Crystal record: U3Si2Ge2 (I4/mmm)

This crystal was derived from U3Si2C2 (I4/mmm) by replacing C by Ge.

The geometry is from PBEsol (our DFT code, 420 eV cutoff) under symmetry constraints. Single-point runs followed with the hybrid HSE06 (our DFT code) and PBEsol+SOC (VASP). Values from the machine-learned potential MACE-MPA-0 follow a separate relaxation.

Computing times, on virtual CPUs of a shared AMD EPYC server
Method | k-points | One run
PBEsol (our DFT code) | 11×11×11 | 1.7 min on 1 CPU
PBEsol+SOC (VASP) | 11×11×11 | not given
r2SCAN (VASP) | 11×11×11 | not given
HLE17 (VASP) | 11×11×11 | not given
HISS (our DFT code) | 9×9×9 | 4.5 min on 16 CPUs
HSE06 (our DFT code) | 9×9×9 | 3.7 min on 16 CPUs
MACE-MPA-0 | n/a | under 1 s on 1 CPU
One run is the wall time to compute the 7-atom cell from scratch, at fixed geometry with those k-points, plus any analysis of its bands, orbitals and charges, which differs between methods.

A machine-learned potential finds that this structure, once disturbed, distorts and gains at least 23 meV per atom. Spin-orbit coupling is strong in a 5f shell, and a method leaves it out unless its name or settings say otherwise. Spin-orbit coupling splits 5f bands by about 1 eV, so the gaps, masses and densities of states of a method without it are rough. PBEsol: Without a Hubbard U, the 5f levels lie too near the Fermi level, and PBEsol's volumes for magnetic 5f compounds are typically 4 to 5% below the measured ones. HSE06: A partly filled 5f shell can settle in one of several states, which need not be the lowest, nor the same in every cell. PBEsol+SOC: Without a Hubbard U, the 5f levels lie too near the Fermi level. HSE06 tends to make a metal's bands too wide and its moments too large, so a GGA is often nearer to measurement. The density of states is a broadened average over interpolated bands, and can be 20% or more from the value at the Fermi level itself.

Tetragonal, I4/mmm (No. 139), with a = 3.819 Å, c = 18.039 Å
Ge 4e (0, 0, 0.2966)
Si 4e (0, 0, 0.4313)
U 4e (0, 0, 0.1385), 2a (0, 0, 0)

Method | Formation energy (eV/atom) | Volume per atom (Å³) | Density of states at E_F (states/eV per atom)
PBEsol | −0.165 | 18.79 | 1.60
HSE06 | n/a | n/a | 0.71
PBEsol+SOC | n/a | n/a | 1.84
MACE-MPA-0 | −0.104 | 19.86 | n/a

It has no band gap in PBEsol, and the states at the Fermi level are mainly U f. It has none in HISS or HSE06 either.

At 0 K, MACE-MPA-0 finds almost no stiffness against one strain.